Relaxed structures: LaZnAs2

The outermost plane of Zn on both faces of a (100) film of LaZnAs2 was replaced by Mg, Ag or Cd. The film has 16 atoms in its cell. They relaxed, at the in-plane lattice that an earlier step gave it.

A (100) film of LaZnAs2, about 8 Å thick (on the ordered crystal's own axes), relaxed in PBEsol:
16
Lattice="4.0678 0 0 0 10.2248 0 0 0 19.1021" pbc="T T F"
Zn 2.034 10.02 6.072
As 0 1.1 6.487
La 0 7.78 6.634
As 2.034 5.328 6.783
La 2.034 2.75 8.247
As 0 5.281 8.366
Zn 0 10.163 8.628
As 2.034 8.468 8.746
As 0 1.756 10.356
Zn 2.034 0.062 10.474
As 2.034 4.944 10.736
La 0 7.475 10.855
As 0 4.897 12.319
La 2.034 2.445 12.468
As 2.034 9.124 12.615
Zn 0 0.204 13.03

A (100) film of LaZnAs2, about 8 Å thick (on the ordered crystal's own axes), with Mg for the outermost Zn, relaxed in PBEsol:
16
Lattice="4.0678 0 0 0 10.2248 0 0 0 19.961" pbc="T T F"
Mg 2.034 10.185 6.283
As 0 1.371 6.953
La 0 7.625 7.07
As 2.034 5.261 7.234
La 2.034 2.75 8.78
As 0 5.225 8.828
Zn 0 10.215 8.961
As 2.034 8.577 9.06
As 0 1.648 10.901
Zn 2.034 0.01 11
As 2.034 4.999 11.133
La 0 7.475 11.181
As 0 4.964 12.727
La 2.034 2.6 12.891
As 2.034 8.853 13.008
Mg 0 0.039 13.678

A (100) film of LaZnAs2, about 8 Å thick (on the ordered crystal's own axes), with Ag for the outermost Zn, relaxed in PBEsol:
16
Lattice="4.0678 0 0 0 10.2248 0 0 0 19.961" pbc="T T F"
Ag 2.034 10.206 6.004
As 0 0.974 6.954
La 0 7.848 7.109
As 2.034 5.417 7.235
La 2.034 2.732 8.575
As 0 5.307 8.803
Zn 0 10.105 9.112
As 2.034 8.407 9.274
As 0 1.818 10.687
Zn 2.034 0.12 10.849
As 2.034 4.918 11.158
La 0 7.493 11.386
As 0 4.808 12.726
La 2.034 2.377 12.852
As 2.034 9.251 13.007
Ag 0 0.019 13.957

A (100) film of LaZnAs2, about 8 Å thick (on the ordered crystal's own axes), with Cd for the outermost Zn, relaxed in PBEsol:
16
Lattice="4.0678 0 0 0 10.2248 0 0 0 19.961" pbc="T T F"
Cd 2.034 10.05 6.095
As 0 1.297 6.943
La 0 7.733 7.054
As 2.034 5.3 7.212
La 2.034 2.731 8.704
As 0 5.272 8.8
Zn 0 10.195 8.989
As 2.034 8.523 9.129
As 0 1.701 10.832
Zn 2.034 0.03 10.972
As 2.034 4.953 11.161
La 0 7.494 11.257
As 0 4.925 12.749
La 2.034 2.491 12.907
As 2.034 8.927 13.018
Cd 0 0.174 13.867
